Crystal record: Ru2RhCo4Ni (P4/mmm)

Ru2RhCo4Ni was derived from Ir2RhCo4Ni (P4/mmm) by replacing Ir by Ru.

How was it computed?
PBEsol: plane-wave DFT (VASP), gave the structure
HSE06: hybrid DFT (our DFT code), at the PBEsol geometry

Computing times, on virtual CPUs of a shared AMD EPYC server
Method | k-points | One run
PBEsol (VASP) | 10×10×5 | not given
HLE17 (VASP) | 10×10×5 | not given
r2SCAN (our DFT code) | 10×10×5 | 80 s on 1 CPU
HSE06 (our DFT code) | 8×8×4 | 96 s on 8 CPUs
PBEsol+DMFT (w2dynamics) | 12×12×6 | not given
One run is the wall time to compute the 8-atom cell from scratch, at fixed geometry with those k-points, plus any analysis of its bands, orbitals and charges, which differs between methods. DMFT's k-points and times are for primitive cells, which can have fewer atoms, and one run covers its bands and all the iterations of its loop.

In a related crystal, the magnetocrystalline anisotropy (positive for an easy axis) still moved with levels on about a quarter more k-points along each axis than its usual fine mesh. The anisotropy is the energy with the spins across an axis, as a mean over such directions, less that with them along it. Here that axis is the crystal's main axis of symmetry. It is the spin-orbit part alone, with no dipolar or shape energy, for a perfectly ordered crystal at 0 K, from the magnetic force theorem on a finer k-mesh than the one listed (in the first method, 18×18×9). In tests on 17 metals, PBEsol gave the measured sign for 16, but came within a factor of two for only 10. HSE06 tends to make a metal's bands too wide and its moments too large, so a GGA is often nearer to measurement. Bulk Ru2RhCo4Ni was computed with parallel spins. At its relaxed geometry under PBEsol, the lower of two antiparallel starts ends within 15 meV per magnetic atom, so the true order is left open.

What does the calculation predict?
Method | Formation energy (eV/atom) | Spin moment per atom (μB) | Volume per atom (Å³) | Magnetocrystalline anisotropy (positive for an easy axis), in meV/atom
PBEsol | 0.132 | 0.42 | 11.39 | −0.077
HSE06 | n/a | 1.62 | n/a | n/a

It has no band gap in PBEsol, and the states at the Fermi level are mainly Co d and Ru d. It has none in HSE06 either. The machine-learned potential MACE-MPA-0 disagrees on the volume per atom, giving 12.22 Å³. All-electron LDA (VWN) in the program FLEUR disagrees on the spin moment per atom, giving 0.00 μB. Dynamical mean-field theory (PBEsol+DMFT in w2dynamics; U = 7.3 eV and J = 0.88 eV on Co d; U = 8.5 eV and J = 0.93 eV on Ni d; U = 4.5 eV and J = 0.67 eV on Rh d; U = 4.7 eV and J = 0.62 eV on Ru d) describes the paramagnet at 600 K. Such results depend on U and J. The paramagnet is a Fermi liquid. It has a mass enhancement of 1.6 and no large unscreened d moment.

What is known of its stability?
At 0 K, PBEsol in our DFT code finds no imaginary vibration at the zone centre. In PBEsol it is unstable against its elements.

Where are the atoms?
The crystal is tetragonal (P4/mmm). Its primitive cell in POSCAR format:
Ru2RhCo4Ni
1.0
3.6026 0 0
0 3.6026 0
0 0 7.0178
Co Ni Rh Ru
4 1 1 2
Direct
0 0.5 0.2452
0 0.5 0.7548
0.5 0 0.2452
0.5 0 0.7548
0 0 0
0.5 0.5 0.5
0 0 0.5
0.5 0.5 0